Relaxed structures: CoNiSn4

In CoNiSn4, one Ni atom in 4 was replaced by Fe or Ag. All runs used one cell of 24 atoms, in which the atoms and the lattice relaxed.

CoNiSn4 (P4/mmm), relaxed in PBE (CP2K):
{"group": "P4/mmm", "cell": {"a": 4.46, "c": 6.291}, "sites": [["Co", "1a", 0, 0, 0], ["Ni", "1d", 0.5, 0.5, 0.5], ["Sn", "4i", 0, 0.5, 0.2479]]}

Fe substituting for Ni in CoNiSn4 (P4/mmm), 1 in 4, relaxed in PBEsol (VASP):
{"group": "I4/mmm", "cell": {"a": 8.682, "c": 12.282}, "sites": [["Co", "8f", 0.25, 0.25, 0.25], ["Fe", "2b", 0, 0, 0.5], ["Ni", "2a", 0, 0, 0], ["Ni", "4c", 0, 0.5, 0], ["Sn", "16n", 0, 0.2475, 0.3748], ["Sn", "16n", 0, 0.2512, 0.1267]]}

Fe substituting for Ni in CoNiSn4 (P4/mmm), 1 in 4, relaxed in PBE (CP2K):
{"group": "I4/mmm", "cell": {"a": 8.906, "c": 12.595}, "sites": [["Co", "8f", 0.25, 0.25, 0.25], ["Fe", "2a", 0, 0, 0], ["Ni", "2b", 0, 0, 0.5], ["Ni", "4c", 0, 0.5, 0], ["Sn", "16n", 0, 0.2476, 0.1252], ["Sn", "16n", 0, 0.2511, 0.3735]]}

Ag substituting for Ni in CoNiSn4 (P4/mmm), 1 in 4, relaxed in PBEsol (VASP):
{"group": "I4/mmm", "cell": {"a": 8.783, "c": 12.403}, "sites": [["Ag", "2a", 0, 0, 0], ["Co", "8f", 0.25, 0.25, 0.25], ["Ni", "2b", 0, 0, 0.5], ["Ni", "4c", 0, 0.5, 0], ["Sn", "16n", 0, 0.2477, 0.375], ["Sn", "16n", 0, 0.2598, 0.1311]]}

Ag substituting for Ni in CoNiSn4 (P4/mmm), 1 in 4, relaxed in PBE (CP2K):
{"group": "I4/mmm", "cell": {"a": 9.017, "c": 12.721}, "sites": [["Ag", "2a", 0, 0, 0], ["Co", "8f", 0.25, 0.25, 0.25], ["Ni", "2b", 0, 0, 0.5], ["Ni", "4c", 0, 0.5, 0], ["Sn", "16n", 0, 0.2477, 0.3752], ["Sn", "16n", 0, 0.2604, 0.1312]]}
